Tetragonal La2YSc3O9 from first principles

This crystal was modelled from La2YAl3O9 (P4/mmm; itself made from LaAlO3 by substitution) by replacing Al by Sc.

Method
Our DFT code relaxed the cell in r2SCAN, with our DFT code's soft PAW datasets, plane waves to 500 eV, Gaussian smearing of 0.1 eV. That geometry also served for the hybrid PBE0+D3(BJ) (our DFT code). A copy was also relaxed with PBE (our DFT code).

Computing times, on virtual CPUs of a shared Intel Xeon (Granite Rapids) server
Method | k-points | One run
r2SCAN (our DFT code) | 9×9×3 | 1.9 min on 1 CPU
r2SCAN (VASP) | 9×9×3 | not given
PBE (our DFT code) | 9×9×3 | 82 s on 1 CPU
PBE0+D3(BJ) (our DFT code) | 5×5×2 | 2 min on 4 CPUs
One run is the wall time to compute the 15-atom cell from scratch, at fixed geometry with those k-points, plus any analysis of its bands, orbitals and charges, which differs between methods.

A machine-learned potential finds that this structure, once disturbed, distorts and gains at least 196 meV per atom.

Structure
The crystal is tetragonal (P4/mmm). Its primitive cell in POSCAR format:
La2YSc3O9
1.0
-4.0274 0 0
0 -4.0274 0
0 0 12.0791
O Sc Y La
9 3 1 2
Direct
0 0.5 0
0 0 0.1679
0.5 0 0
0 0.5 0.3384
0 0 0.5
0.5 0 0.3384
0 0.5 0.6616
0 0 0.8321
0.5 0 0.6616
0 0 0
0 0 0.3363
0 0 0.6637
0.5 0.5 0.5
0.5 0.5 0.1683
0.5 0.5 0.8317

Sc has 6 O at 1.98 to 2.03 Å.

Properties
Property | Method and value
Band gap (eV) | r2SCAN gives 3.12, PBE0+D3(BJ) gives 4.74, PBE gives 2.65
Formation energy (eV/atom) | r2SCAN gives −3.561, PBE gives −3.230
Volume per atom (Å³) | r2SCAN gives 13.06, PBE gives 13.29
Harmonic-mean electron mass (m_e) | r2SCAN gives 0.681, PBE gives 0.789
Harmonic-mean hole mass (m_e) | r2SCAN gives 0.75, PBE gives 0.73

In r2SCAN the gap is direct; the valence edge is mainly O p; the conduction edge is mainly Y d and La d.

Stability
At 0 K, the machine-learned potential MACE-MPA-0 finds it unstable, with imaginary vibration at the zone centre (down to 195i cm⁻¹).